Relaxed structures: SnGe7

In SnGe7, every Sn atom was replaced by Si or Pb. Each began in the structure of SnGe7, and the atoms and the lattice relaxed within its symmetry.

SnGe7 (P-4m2), relaxed in r2SCAN (VASP):
{"group": "P-4m2", "cell": {"a": 4.09, "c": 11.608}, "sites": [["Ge", "1c", 0.5, 0.5, 0.5], ["Ge", "2e", 0, 0, 0.2586], ["Ge", "2g", 0, 0.5, 0.3794], ["Ge", "2g", 0, 0.5, 0.8613], ["Sn", "1b", 0.5, 0.5, 0]]}

SnGe7 (P-4m2), relaxed in PBEsol (GPAW):
{"group": "P-4m2", "cell": {"a": 4.094, "c": 11.611}, "sites": [["Ge", "1c", 0.5, 0.5, 0.5], ["Ge", "2e", 0, 0, 0.2584], ["Ge", "2g", 0, 0.5, 0.3792], ["Ge", "2g", 0, 0.5, 0.8618], ["Sn", "1b", 0.5, 0.5, 0]]}

SnGe7 (P-4m2), relaxed in SCAN (GPAW):
{"group": "P-4m2", "cell": {"a": 4.086, "c": 11.586}, "sites": [["Ge", "1c", 0.5, 0.5, 0.5], ["Ge", "2e", 0, 0, 0.2586], ["Ge", "2g", 0, 0.5, 0.3794], ["Ge", "2g", 0, 0.5, 0.8616], ["Sn", "1b", 0.5, 0.5, 0]]}

SiGe7 (P-4m2), relaxed in r2SCAN (VASP):
{"group": "P-4m2", "cell": {"a": 3.989, "c": 11.275}, "sites": [["Ge", "1c", 0.5, 0.5, 0.5], ["Ge", "2e", 0, 0, 0.2476], ["Ge", "2g", 0, 0.5, 0.3737], ["Ge", "2g", 0, 0.5, 0.8791], ["Si", "1b", 0.5, 0.5, 0]]}

SiGe7 (P-4m2), relaxed in PBEsol (GPAW):
{"group": "P-4m2", "cell": {"a": 3.998, "c": 11.298}, "sites": [["Ge", "1c", 0.5, 0.5, 0.5], ["Ge", "2e", 0, 0, 0.2476], ["Ge", "2g", 0, 0.5, 0.3737], ["Ge", "2g", 0, 0.5, 0.8791], ["Si", "1b", 0.5, 0.5, 0]]}

SiGe7 (P-4m2), relaxed in SCAN (GPAW):
{"group": "P-4m2", "cell": {"a": 3.986, "c": 11.271}, "sites": [["Ge", "1c", 0.5, 0.5, 0.5], ["Ge", "2e", 0, 0, 0.2477], ["Ge", "2g", 0, 0.5, 0.3738], ["Ge", "2g", 0, 0.5, 0.8791], ["Si", "1b", 0.5, 0.5, 0]]}

PbGe7 (P-4m2), relaxed in PBEsol (GPAW):
{"group": "P-4m2", "cell": {"a": 4.116, "c": 11.777}, "sites": [["Ge", "1c", 0.5, 0.5, 0.5], ["Ge", "2e", 0, 0, 0.2621], ["Ge", "2g", 0, 0.5, 0.3813], ["Ge", "2g", 0, 0.5, 0.8559], ["Pb", "1b", 0.5, 0.5, 0]]}

PbGe7 (P-4m2), relaxed in SCAN (GPAW):
{"group": "P-4m2", "cell": {"a": 4.104, "c": 11.723}, "sites": [["Ge", "1c", 0.5, 0.5, 0.5], ["Ge", "2e", 0, 0, 0.2615], ["Ge", "2g", 0, 0.5, 0.381], ["Ge", "2g", 0, 0.5, 0.8568], ["Pb", "1b", 0.5, 0.5, 0]]}
